Relaxed structures: LaCrO3

In LaCrO3, every O atom was replaced by S or Se. Each began in the structure of LaCrO3, and the atoms and the lattice relaxed within its symmetry.

LaCrS3 (R-3), spin-polarized, relaxed in PBEsol (VASP):
{"group": "R-3", "cell": {"a": 6.704, "c": 14.78}, "sites": [["Cr", "3a", 0, 0, 0], ["Cr", "3b", 0, 0, 0.5], ["La", "6c", 0, 0, 0.2501], ["S", "18f", 0, 0.5809, 0.25]]}

LaCrSe3 (R-3), spin-polarized, relaxed in PBEsol (VASP):
{"group": "R-3", "cell": {"a": 7.131, "c": 15.161}, "sites": [["Cr", "3a", 0, 0, 0], ["Cr", "3b", 0, 0, 0.5], ["La", "6c", 0, 0, 0.2503], ["Se", "18f", 0.0001, 0.5882, 0.25]]}
